Relaxed structures: TiMoTe4

In TiMoTe4, every Te atom was replaced by S or Se. Each began in the structure of TiMoTe4, and the atoms and the lattice relaxed within its symmetry.

TiMoS4 (P-6m2), relaxed in rev-vdW-DF2 (VASP):
{"group": "P-6m2", "cell": {"a": 3.238, "c": 12.126}, "sites": [["Mo", "1d", "1/3", "2/3", 0.5], ["S", "2g", 0, 0, 0.3727], ["S", "2h", "1/3", "2/3", 0.126], ["Ti", "1a", 0, 0, 0]]}
